Relaxed structures: ScIr2

In ScIr2, one Sc atom in 8 was replaced by Ti or Gd. All runs used one cell of 24 atoms, in which the atoms and the lattice relaxed.

Ti substituting for Sc in ScIr2 (Fd-3m), 1 in 8, relaxed in PBEsol (VASP):
{"group": "P-43m", "cell": {"a": 7.314}, "sites": [["Ir", "4e", 0.375, 0.375, 0.375], ["Ir", "12i", 0.1233, 0.1233, 0.3716], ["Sc", "3c", 0, 0.5, 0.5], ["Sc", "4e", 0.2484, 0.2484, 0.7516], ["Ti", "1a", 0, 0, 0]]}

Gd substituting for Sc in ScIr2 (Fd-3m), 1 in 8, spin-polarized, relaxed in PBEsol (VASP):
{"group": "P-43m", "cell": {"a": 7.355}, "sites": [["Gd", "1a", 0, 0, 0], ["Ir", "4e", 0.3752, 0.3752, 0.3752], ["Ir", "12i", 0.1269, 0.1269, 0.3787], ["Sc", "3c", 0, 0.5, 0.5], ["Sc", "4e", 0.2536, 0.2536, 0.7464]]}
